Relaxed structures: Zn3P2O8

In Zn3P2O8, every P atom was replaced by N or Sb. Each began in the structure of Zn3P2O8, and the atoms and the lattice relaxed within its symmetry.

Zn3Sb2O8 (P21/c), relaxed in PBEsol (VASP):
{"group": "P2_1/c", "cell": {"a": 5.824, "b": 8.739, "c": 7.705, "beta": 117.57}, "sites": [["O", "4e", 0.1904, 0.5884, 0.7543], ["O", "4e", 0.2206, 0.2081, 0.095], ["O", "4e", 0.2287, 0.5562, 0.1487], ["O", "4e", 0.3693, 0.6786, 0.521], ["Sb", "4e", 0.4108, 0.7352, 0.283], ["Zn", "2a", 0, 0, 0], ["Zn", "4e", 0.0244, 0.1269, 0.624]]}
